Relaxed structures: ZrSiTe

Biaxial strain was applied to ZrSiTe in the (100) plane. Positive strain is tensile. The atoms and the rest of the lattice relaxed, so that the only stress is the imposed one.

ZrSiTe (P4/nmm), relaxed in PBE+D3(BJ) (VASP):
{"group": "P4/nmm", "origin": 2, "cell": {"a": 3.715, "c": 8.916}, "sites": [["Si", "2b", 0.25, 0.75, 0.5], ["Te", "2c", 0.25, 0.25, 0.8717], ["Zr", "2c", 0.25, 0.25, 0.2651]]}

ZrSiTe (P4/nmm), relaxed in LDA (GPAW):
{"group": "P4/nmm", "origin": 2, "cell": {"a": 3.695, "c": 8.81}, "sites": [["Si", "2b", 0.25, 0.75, 0.5], ["Te", "2c", 0.25, 0.25, 0.8716], ["Zr", "2c", 0.25, 0.25, 0.2632]]}

ZrSiTe (P4/nmm), relaxed in r2SCAN+rVV10 (VASP) (doubtful: it relaxed to a cell whose proportions differ from the given one's by over 8%):
{"group": "P4/nmm", "origin": 2, "cell": {"a": 3.679, "c": 10.062}, "sites": [["Si", "2b", 0.25, 0.75, 0.5], ["Te", "2c", 0.25, 0.25, 0.8467], ["Zr", "2c", 0.25, 0.25, 0.2887]]}

ZrSiTe (P4/nmm), -0.5% biaxial strain in the (100) plane, relaxed in PBE+D3(BJ) (VASP):
{"group": "Pmmn", "origin": 2, "cell": {"a": 3.696, "b": 3.726, "c": 8.872}, "sites": [["Si", "2a", 0.25, 0.25, 0.5003], ["Te", "2b", 0.25, 0.75, 0.1275], ["Zr", "2b", 0.25, 0.75, 0.7356]]}

ZrSiTe (P4/nmm), -0.5% biaxial strain in the (100) plane, relaxed in LDA (GPAW):
{"group": "Pmmn", "origin": 2, "cell": {"a": 3.677, "b": 3.705, "c": 8.776}, "sites": [["Si", "2a", 0.25, 0.25, 0.5002], ["Te", "2b", 0.25, 0.75, 0.1277], ["Zr", "2b", 0.25, 0.75, 0.7374]]}

ZrSiTe (P4/nmm), -0.5% biaxial strain in the (100) plane, relaxed in r2SCAN+rVV10 (VASP):
{"group": "Pmmn", "origin": 2, "cell": {"a": 3.661, "b": 3.684, "c": 10.009}, "sites": [["Si", "2a", 0.25, 0.25, 0.5001], ["Te", "2b", 0.25, 0.75, 0.1516], ["Zr", "2b", 0.25, 0.75, 0.7124]]}

ZrSiTe (P4/nmm), +0.5% biaxial strain in the (100) plane, relaxed in PBE+D3(BJ) (VASP):
{"group": "Pmmn", "origin": 2, "cell": {"a": 3.704, "b": 3.733, "c": 8.961}, "sites": [["Si", "2a", 0.25, 0.25, 0.5002], ["Te", "2b", 0.25, 0.75, 0.1292], ["Zr", "2b", 0.25, 0.75, 0.734]]}

ZrSiTe (P4/nmm), +0.5% biaxial strain in the (100) plane, relaxed in LDA (GPAW):
{"group": "Pmmn", "origin": 2, "cell": {"a": 3.682, "b": 3.714, "c": 8.864}, "sites": [["Si", "2a", 0.25, 0.25, 0.5002], ["Te", "2b", 0.25, 0.75, 0.1294], ["Zr", "2b", 0.25, 0.75, 0.7357]]}

ZrSiTe (P4/nmm), +0.5% biaxial strain in the (100) plane, relaxed in r2SCAN+rVV10 (VASP):
{"group": "Pmmn", "origin": 2, "cell": {"a": 3.674, "b": 3.698, "c": 10.109}, "sites": [["Si", "2a", 0.25, 0.25, 0.5001], ["Te", "2b", 0.25, 0.75, 0.1548], ["Zr", "2b", 0.25, 0.75, 0.7104]]}

ZrSiTe (P4/nmm), +1% biaxial strain in the (100) plane, relaxed in PBE+D3(BJ) (VASP):
{"group": "Pmmn", "origin": 2, "cell": {"a": 3.694, "b": 3.752, "c": 9.006}, "sites": [["Si", "2a", 0.25, 0.25, 0.5005], ["Te", "2b", 0.25, 0.75, 0.13], ["Zr", "2b", 0.25, 0.75, 0.7332]]}

ZrSiTe (P4/nmm), +1% biaxial strain in the (100) plane, relaxed in LDA (GPAW):
{"group": "Pmmn", "origin": 2, "cell": {"a": 3.671, "b": 3.732, "c": 8.909}, "sites": [["Si", "2a", 0.25, 0.25, 0.5005], ["Te", "2b", 0.25, 0.75, 0.1303], ["Zr", "2b", 0.25, 0.75, 0.7349]]}

ZrSiTe (P4/nmm), +1% biaxial strain in the (100) plane, relaxed in r2SCAN+rVV10 (VASP):
{"group": "Pmmn", "origin": 2, "cell": {"a": 3.67, "b": 3.716, "c": 10.16}, "sites": [["Si", "2a", 0.25, 0.25, 0.5003], ["Te", "2b", 0.25, 0.75, 0.1565], ["Zr", "2b", 0.25, 0.75, 0.7094]]}

ZrSiTe (P4/nmm), +1% biaxial strain in the (100) plane, other dimensions held, relaxed in PBE+D3(BJ) (VASP):
{"group": "Pmmn", "origin": 2, "cell": {"a": 3.715, "b": 3.752, "c": 9.006}, "sites": [["Si", "2a", 0.25, 0.25, 0.5003], ["Te", "2b", 0.25, 0.75, 0.1303], ["Zr", "2b", 0.25, 0.75, 0.7332]]}

ZrSiTe (P4/nmm), +1% biaxial strain in the (100) plane, other dimensions held, relaxed in LDA (GPAW):
{"group": "Pmmn", "origin": 2, "cell": {"a": 3.695, "b": 3.732, "c": 8.909}, "sites": [["Si", "2a", 0.25, 0.25, 0.5003], ["Te", "2b", 0.25, 0.75, 0.1306], ["Zr", "2b", 0.25, 0.75, 0.735]]}

ZrSiTe (P4/nmm), +1% biaxial strain in the (100) plane, other dimensions held, relaxed in r2SCAN+rVV10 (VASP):
{"group": "Pmmn", "origin": 2, "cell": {"a": 3.679, "b": 3.716, "c": 10.16}, "sites": [["Si", "2a", 0.25, 0.25, 0.5002], ["Te", "2b", 0.25, 0.75, 0.1568], ["Zr", "2b", 0.25, 0.75, 0.7093]]}
